Relaxed structures: Rh3Ga

Films of Rh3Ga with (111) faces were cut to different thicknesses. Each has the bulk's composition, and bare surfaces. The in-plane lattice was held at the bulk's, and all atoms relaxed.

Rh3Ga (Pm-3m), relaxed in r2SCAN (our DFT code):
{"group": "Pm-3m", "cell": {"a": 3.806}, "sites": [["Ga", "1a", 0, 0, 0], ["Rh", "3c", 0, 0.5, 0.5]]}

Rh3Ga (Pm-3m), relaxed in LDA (our DFT code):
{"group": "Pm-3m", "cell": {"a": 3.76}, "sites": [["Ga", "1a", 0, 0, 0], ["Rh", "3c", 0, 0.5, 0.5]]}

Rh3Ga (Pm-3m), relaxed in r2SCAN+SOC (our DFT code):
{"group": "Pm-3m", "cell": {"a": 3.807}, "sites": [["Ga", "1a", 0, 0, 0], ["Rh", "3c", 0, 0.5, 0.5]]}

The (111) surface of Rh3Ga (Pm-3m), 6.6 Å film, relaxed in r2SCAN (our DFT code):
12
Lattice="5.3828 0 0 -2.6914 4.6617 0 0 0 17.3757" pbc="T T F"
Ga 2.691 1.554 6.483
Rh 0 1.568 6.571
Rh -1.333 3.878 6.571
Rh 1.333 3.878 6.571
Rh 1.346 0.777 8.688
Rh 4.037 0.777 8.688
Ga 0 3.108 8.688
Rh 2.691 3.108 8.688
Rh -1.333 2.338 10.805
Rh 1.333 2.338 10.805
Rh 0 4.647 10.805
Ga 0 0 10.893

The (111) surface of Rh3Ga (Pm-3m), 6.6 Å film, relaxed in PBEsol (VASP):
12
Lattice="5.3593 0 0 -2.6796 4.6413 0 0 0 17.3757" pbc="T T F"
Ga 2.68 1.547 6.478
Rh 0 1.558 6.578
Rh -1.33 3.862 6.578
Rh 1.33 3.862 6.578
Rh 1.34 0.774 8.688
Rh 4.019 0.774 8.688
Ga 0 3.094 8.688
Rh 2.68 3.094 8.688
Rh -1.33 2.326 10.798
Rh 1.33 2.326 10.798
Rh 0 4.63 10.798
Ga 0 0 10.897

The (111) surface of Rh3Ga (Pm-3m), 6.6 Å film, relaxed in LDA (our DFT code):
12
Lattice="5.3178 0 0 -2.6589 4.6054 0 0 0 17.3757" pbc="T T F"
Ga 2.659 1.535 6.494
Rh 0 1.547 6.595
Rh -1.319 3.832 6.595
Rh 1.319 3.832 6.595
Rh 1.329 0.768 8.688
Rh 3.988 0.768 8.688
Ga 0 3.07 8.688
Rh 2.659 3.07 8.688
Rh -1.319 2.309 10.781
Rh 1.319 2.309 10.781
Rh 0 4.593 10.781
Ga 0 0 10.881

The (111) surface of Rh3Ga (Pm-3m), 6.6 Å film, relaxed in r2SCAN+SOC (our DFT code):
12
Lattice="5.3837 0 0 -2.6919 4.6624 0 0 0 17.3757" pbc="T T F"
Ga 2.692 1.554 6.483
Rh 0 1.568 6.57
Rh -1.334 3.878 6.57
Rh 1.334 3.878 6.57
Rh 1.346 0.777 8.688
Rh 4.038 0.777 8.688
Ga 0 3.108 8.688
Rh 2.692 3.108 8.688
Rh -1.334 2.338 10.806
Rh 1.334 2.338 10.806
Rh 0 4.648 10.806
Ga 0 0 10.893

The (111) surface of Rh3Ga (Pm-3m), 8.8 Å film, relaxed in r2SCAN (our DFT code):
16
Lattice="5.3828 0 0 -2.6914 4.6617 0 0 0 19.5636" pbc="T T F"
Rh 0 1.575 6.55
Ga 2.691 1.554 6.486
Rh -1.327 3.874 6.55
Rh 1.327 3.874 6.55
Rh 1.355 0.782 8.69
Rh 4.028 0.782 8.69
Ga 0 3.108 8.71
Rh 2.691 3.098 8.69
Ga 0 0 10.854
Rh 2.691 0.01 10.874
Rh 1.355 2.326 10.874
Rh 4.028 2.326 10.874
Rh 0 1.532 13.014
Rh -1.364 3.895 13.014
Rh 1.364 3.895 13.014
Ga 2.691 1.554 13.078

The (111) surface of Rh3Ga (Pm-3m), 8.8 Å film, relaxed in PBEsol (VASP):
16
Lattice="5.3593 0 0 -2.6796 4.6413 0 0 0 19.5636" pbc="T T F"
Ga 2.68 1.547 6.488
Rh 0 1.565 6.562
Rh -1.325 3.859 6.562
Rh 1.325 3.859 6.562
Rh 1.349 0.779 8.696
Rh 4.011 0.779 8.696
Ga 0 3.094 8.715
Rh 2.68 3.084 8.696
Ga 0 0 10.849
Rh 2.68 0.01 10.867
Rh 1.349 2.315 10.867
Rh 4.011 2.315 10.867
Rh 0 1.529 13.001
Rh -1.355 3.877 13.001
Rh 1.355 3.877 13.001
Ga 2.68 1.547 13.075

The (111) surface of Rh3Ga (Pm-3m), 8.8 Å film, relaxed in LDA (our DFT code):
16
Lattice="5.3178 0 0 -2.6589 4.6054 0 0 0 19.5636" pbc="T T F"
Ga 2.659 1.535 6.513
Rh 0 1.553 6.589
Rh -1.314 3.829 6.589
Rh 1.314 3.829 6.589
Rh 1.338 0.773 8.705
Rh 3.98 0.773 8.705
Ga 0 3.07 8.725
Rh 2.659 3.06 8.705
Ga 0 0 10.839
Rh 2.659 0.01 10.859
Rh 1.338 2.298 10.859
Rh 3.98 2.298 10.859
Rh 0 1.517 12.974
Rh -1.345 3.847 12.974
Rh 1.345 3.847 12.974
Ga 2.659 1.535 13.05

The (111) surface of Rh3Ga (Pm-3m), 8.8 Å film, relaxed in r2SCAN+SOC (our DFT code):
16
Lattice="5.3837 0 0 -2.6919 4.6624 0 0 0 19.5636" pbc="T T F"
Rh 0 1.575 6.548
Ga 2.692 1.554 6.486
Rh -1.328 3.875 6.548
Rh 1.328 3.875 6.548
Rh 1.354 0.782 8.691
Rh 4.029 0.782 8.691
Ga 0 3.108 8.709
Rh 2.692 3.098 8.691
Ga 0 0 10.855
Rh 2.692 0.01 10.873
Rh 1.354 2.326 10.873
Rh 4.029 2.326 10.873
Rh 0 1.533 13.015
Rh -1.364 3.896 13.015
Rh 1.364 3.896 13.015
Ga 2.692 1.554 13.078

The (111) surface of Rh3Ga (Pm-3m), 10.9 Å film, relaxed in r2SCAN (our DFT code):
20
Lattice="5.3828 0 0 -2.6914 4.6617 0 0 0 21.7515" pbc="T T F"
Rh 0 1.576 6.547
Ga 2.691 1.554 6.457
Rh -1.327 3.874 6.547
Rh 1.327 3.874 6.547
Rh 1.358 0.784 8.662
Rh 4.024 0.784 8.662
Ga 0 3.108 8.713
Rh 2.691 3.093 8.662
Ga 0 0 10.876
Rh 2.691 0 10.876
Rh -1.346 2.331 10.876
Rh 1.346 2.331 10.876
Ga 2.691 1.554 13.038
Rh 0 1.569 13.09
Rh -1.333 3.877 13.09
Rh 1.333 3.877 13.09
Rh 1.365 0.788 15.204
Rh 4.018 0.788 15.204
Rh 2.691 3.086 15.204
Ga 0 3.108 15.294

The (111) surface of Rh3Ga (Pm-3m), 10.9 Å film, relaxed in PBEsol (VASP):
20
Lattice="5.3593 0 0 -2.6796 4.6413 0 0 0 21.7515" pbc="T T F"
Ga 2.68 1.547 6.465
Rh 0 1.565 6.565
Rh -1.324 3.859 6.565
Rh 1.324 3.859 6.565
Rh 1.353 0.781 8.676
Rh 4.006 0.781 8.676
Ga 0 3.094 8.722
Rh 2.68 3.079 8.676
Ga 0 0 10.876
Rh 2.68 0 10.876
Rh -1.34 2.321 10.876
Rh 1.34 2.321 10.876
Ga 2.68 1.547 13.03
Rh 0 1.563 13.076
Rh -1.326 3.86 13.076
Rh 1.326 3.86 13.076
Rh 1.356 0.783 15.186
Rh 4.004 0.783 15.186
Rh 2.68 3.076 15.186
Ga 0 3.094 15.286

The (111) surface of Rh3Ga (Pm-3m), 10.9 Å film, relaxed in LDA (our DFT code):
20
Lattice="5.3178 0 0 -2.6589 4.6054 0 0 0 21.7515" pbc="T T F"
Ga 2.659 1.535 6.501
Rh 0 1.554 6.6
Rh -1.313 3.828 6.6
Rh 1.313 3.828 6.6
Rh 1.342 0.775 8.694
Rh 3.976 0.775 8.694
Ga 0 3.07 8.74
Rh 2.659 3.056 8.694
Ga 0 0 10.876
Rh 2.659 0 10.876
Rh -1.329 2.303 10.876
Rh 1.329 2.303 10.876
Ga 2.659 1.535 13.012
Rh 0 1.55 13.058
Rh -1.317 3.831 13.058
Rh 1.317 3.831 13.058
Rh 1.346 0.777 15.152
Rh 3.972 0.777 15.152
Rh 2.659 3.051 15.152
Ga 0 3.07 15.25

The (111) surface of Rh3Ga (Pm-3m), 10.9 Å film, relaxed in r2SCAN+SOC (our DFT code):
20
Lattice="5.3837 0 0 -2.6919 4.6624 0 0 0 21.7515" pbc="T T F"
Rh 0 1.575 6.546
Ga 2.692 1.554 6.458
Rh -1.327 3.875 6.546
Rh 1.327 3.875 6.546
Rh 1.358 0.784 8.663
Rh 4.025 0.784 8.663
Ga 0 3.108 8.713
Rh 2.692 3.094 8.663
Ga 0 0 10.876
Rh 2.692 0 10.876
Rh -1.346 2.331 10.876
Rh 1.346 2.331 10.876
Ga 2.692 1.554 13.039
Rh 0 1.568 13.089
Rh -1.334 3.878 13.089
Rh 1.334 3.878 13.089
Rh 1.364 0.788 15.206
Rh 4.019 0.788 15.206
Rh 2.692 3.087 15.206
Ga 0 3.108 15.293

The (111) surface of Rh3Ga (Pm-3m), 13.1 Å film, relaxed in r2SCAN (our DFT code):
24
Lattice="5.3828 0 0 -2.6914 4.6617 0 0 0 23.9393" pbc="T T F"
Ga 2.691 1.554 6.45
Rh 0 1.578 6.543
Rh -1.325 3.873 6.543
Rh 1.325 3.873 6.543
Rh 1.352 0.781 8.658
Rh 4.031 0.781 8.658
Ga 0 3.108 8.701
Rh 2.691 3.1 8.658
Ga 0 0 10.875
Rh 2.691 0.003 10.855
Rh 1.348 2.329 10.855
Rh 4.035 2.329 10.855
Rh 0 1.551 13.085
Ga 2.691 1.554 13.064
Rh -1.348 3.886 13.085
Rh 1.348 3.886 13.085
Ga 0 3.108 15.238
Rh 1.339 0.773 15.282
Rh 4.044 0.773 15.282
Rh 2.691 3.115 15.282
Rh -1.325 2.343 17.397
Rh 1.325 2.343 17.397
Rh 0 4.637 17.397
Ga 0 0 17.49

The (111) surface of Rh3Ga (Pm-3m), 13.1 Å film, relaxed in PBEsol (VASP):
24
Lattice="5.3593 0 0 -2.6796 4.6413 0 0 0 23.9393" pbc="T T F"
Ga 2.68 1.547 6.461
Rh 0 1.568 6.565
Rh -1.322 3.857 6.565
Rh 1.322 3.857 6.565
Rh 1.348 0.778 8.675
Rh 4.012 0.778 8.675
Ga 0 3.094 8.716
Rh 2.68 3.085 8.675
Ga 0 0 10.876
Rh 2.68 0.003 10.862
Rh 1.342 2.319 10.862
Rh 4.017 2.319 10.862
Rh 0 1.544 13.078
Ga 2.68 1.547 13.063
Rh -1.342 3.869 13.078
Rh 1.342 3.869 13.078
Ga 0 3.094 15.223
Rh 1.332 0.769 15.265
Rh 4.027 0.769 15.265
Rh 2.68 3.103 15.265
Rh -1.322 2.331 17.374
Rh 1.322 2.331 17.374
Rh 0 4.621 17.374
Ga 0 0 17.478

The (111) surface of Rh3Ga (Pm-3m), 13.1 Å film, relaxed in LDA (our DFT code):
24
Lattice="5.3178 0 0 -2.6589 4.6054 0 0 0 23.9393" pbc="T T F"
Ga 2.659 1.535 6.506
Rh 0 1.557 6.609
Rh -1.311 3.827 6.609
Rh 1.311 3.827 6.609
Rh 1.337 0.772 8.702
Rh 3.981 0.772 8.702
Ga 0 3.07 8.745
Rh 2.659 3.061 8.702
Ga 0 0 10.885
Rh 2.659 0.003 10.871
Rh 1.332 2.301 10.871
Rh 3.986 2.301 10.871
Rh 0 1.532 13.068
Ga 2.659 1.535 13.054
Rh -1.332 3.839 13.068
Rh 1.332 3.839 13.068
Rh 1.322 0.763 15.238
Rh 3.996 0.763 15.238
Ga 0 3.07 15.194
Rh 2.659 3.079 15.238
Rh -1.311 2.313 17.33
Rh 1.311 2.313 17.33
Rh 0 4.584 17.33
Ga 0 0 17.433

The (111) surface of Rh3Ga (Pm-3m), 13.1 Å film, relaxed in r2SCAN+SOC (our DFT code):
24
Lattice="5.3837 0 0 -2.6919 4.6624 0 0 0 23.9393" pbc="T T F"
Rh 0 1.578 6.541
Ga 2.692 1.554 6.451
Rh -1.326 3.874 6.541
Rh 1.326 3.874 6.541
Rh 1.352 0.781 8.658
Rh 4.032 0.781 8.658
Ga 0 3.108 8.701
Rh 2.692 3.101 8.658
Ga 0 0 10.875
Rh 2.692 0.003 10.855
Rh 1.348 2.33 10.855
Rh 4.035 2.33 10.855
Rh 0 1.551 13.084
Ga 2.692 1.554 13.064
Rh -1.348 3.887 13.084
Rh 1.348 3.887 13.084
Ga 0 3.108 15.239
Rh 1.34 0.773 15.281
Rh 4.044 0.773 15.281
Rh 2.692 3.116 15.281
Rh -1.326 2.343 17.399
Rh 1.326 2.343 17.399
Rh 0 4.639 17.399
Ga 0 0 17.489
